Computed properties of NaLiSc2S4 (P3m1)

NaLiSc2S4 was built from NaScS2 (P3m1) by making a 1 + 1 superlattice of Na and Li (0001) planes (on the ordered crystal's own axes).

How was it computed?
Structure relaxed by r2SCAN in the program VASP. Also run on that structure: the hybrid HSE06 (Quantum ESPRESSO). Relaxed separately: PBEsol (VASP).

Computing times, on virtual CPUs of a shared Intel Xeon server
Method | k-points | One run
r2SCAN (VASP) | 9×9×2 | not given
PBEsol (VASP) | 9×9×2 | not given
HSE06 (Quantum ESPRESSO) | 5×5×1 | 2.6 min on 8 CPUs
revM11 (VASP) | 5×5×1 | not given
One run is the wall time to compute the 8-atom cell from scratch, at fixed geometry with those k-points, plus any analysis of its bands, orbitals and charges, which differs between methods.

A machine-learned potential finds that this structure, once disturbed, distorts and gains at least 27 meV per atom. The HSE06 k-mesh misses a band edge, which was reached by a step of 0.10 eV along the r2SCAN bands. The formation energy's elemental references include the S8 molecule. Optical values are for the mean permittivity over polarisations, from direct transitions, broadened by 0.1 eV or more, and lack excitons, local fields and phonons. They have a k-mesh of their own (14×14×4), which can leave them a few per cent off. For HSE06 they come from the transitions of r2SCAN, all moved by the difference between the direct gaps, which can jump by a few tenths of an eV where that gap changes its k-point or its bands. The onset of absorption is not the band gap. In tests on known crystals, it was typically 23% too low in PBEsol and 8% too low in r2SCAN, but 9% too high with the hybrid HSE06.

What does the calculation predict?
Property | r2SCAN | HSE06 | PBEsol
Band gap (eV) | 1.86 | 2.51 | 1.36
Formation energy (eV/atom) | −2.006 | n/a | −1.777
Volume per atom (Å³) | 19.35 | n/a | 18.83
Onset of strong absorption (10 per μm), in eV | 2.86 | 3.63 | 2.41

In r2SCAN the gap is indirect; the valence edge is mainly S p; the conduction edge is mainly Sc d. revM11 typically makes a semiconductor's gap 4.3 eV too wide. The hybrid revM11 in the program VASP disagrees on the band gap, giving 7.56 eV. mBJ in the program VASP has no result, as it failed a test of convergence.

What is known of its stability?
At 0 K, the machine-learned potential MACE-MPA-0 finds it unstable against strain.

Where are the atoms?
The crystal is trigonal (P3m1). Its primitive cell in fractional coordinates:
a, b, c = 3.715, 3.715, 12.956 Å; α, β, γ = 90°, 90°, 120°
Li 0 0 0.0022
Na 0.3333 0.6667 0.4964
S 0 0 0.3522
S 0.3333 0.6667 0.1286
S 0.3333 0.6667 0.8633
S 0.6667 0.3333 0.6384
Sc 0 0 0.7504
Sc 0.6667 0.3333 0.2411